Crystal record: Zr2RuIn (P4/mmm)

This crystal was derived from Zr2RuZn (P4/mmm) by replacing Zn by In.

Method
Structure relaxed by r2SCAN in our DFT code. Relaxed separately: the hybrid HSE06 (our DFT code), PBEsol (our DFT code) and the machine-learned potential PET-MAD-S 1.6.

Computing times, on virtual CPUs of a shared AMD EPYC server
Method | k-points | One run
r2SCAN (our DFT code) | 12×12×6 | 42 s on 1 CPU
r2SCAN (VASP) | 12×12×6 | not given
PBEsol (our DFT code) | 12×12×6 | 25 s on 1 CPU
SCAN+rVV10 (VASP) | 12×12×6 | not given
revTPSS (VASP) | 12×12×6 | not given
HSE06 (our DFT code) | 10×10×5 | 36 s on 4 CPUs
PET-MAD-S 1.6 | n/a | under 1 s on 1 CPU
PBEsol+DMFT (w2dynamics) | 16×16×8 | not given
One run is the wall time to compute the 4-atom cell from scratch, at fixed geometry with those k-points, plus any analysis of its bands, orbitals and charges, which differs between methods. DMFT's k-points and times are for primitive cells, which can have fewer atoms, and one run covers its bands and all the iterations of its loop.

The cell's proportions changed by 22% as it relaxed. The Fermi velocity is from interpolated bands, which at times puts it 10 to 20% too low. HSE06 tends to make a metal's bands too wide and its moments too large, so a GGA is often nearer to measurement. The density of states is a broadened average over interpolated bands, and can be 20% or more from the value at the Fermi level itself.

Structure
The crystal is tetragonal (P4/mmm). Its primitive cell in fractional coordinates:
a, b, c = 3.173, 3.173, 7.914 Å; α, β, γ = 90°, 90°, 90°
In 0.5 0.5 0.5
Zr 0 0 0.2113
Zr 0 0 0.7887
Ru 0.5 0.5 0

Properties
Property | Method and value
Formation energy (eV/atom) | r2SCAN gives −0.490, HSE06 gives −0.539, PBEsol gives −0.440, PET-MAD-S 1.6 gives −0.474
Volume per atom (Å³) | r2SCAN gives 19.92, HSE06 gives 19.81, PBEsol gives 19.37, PET-MAD-S 1.6 gives 20.13
Bulk modulus (GPa) | PBEsol gives 127, PET-MAD-S 1.6 gives 99
Density of states at E_F (states/eV per atom) | r2SCAN gives 0.77, HSE06 gives 0.62, PBEsol gives 0.84
Highest phonon at Γ (cm⁻¹) | r2SCAN gives 210, HSE06 gives 212, PBEsol gives 210, PET-MAD-S 1.6 gives 205
Mean Fermi velocity (10⁵ m/s) | r2SCAN gives 2.9, HSE06 gives 3.3, PBEsol gives 2.8

It has no band gap in r2SCAN, and the states at the Fermi level are mainly Zr d. It has none in HSE06 either. Dynamical mean-field theory (PBEsol+DMFT in w2dynamics; U = 4.7 eV and J = 0.62 eV on Ru d) describes the paramagnet at 600 K. Such results depend on U and J. The paramagnet is a Fermi liquid. It has a mass enhancement of 1.0 and no large unscreened d moment.

Stability
At 0 K, r2SCAN finds no imaginary vibration at the zone centre, though HSE06 finds it unstable against strain.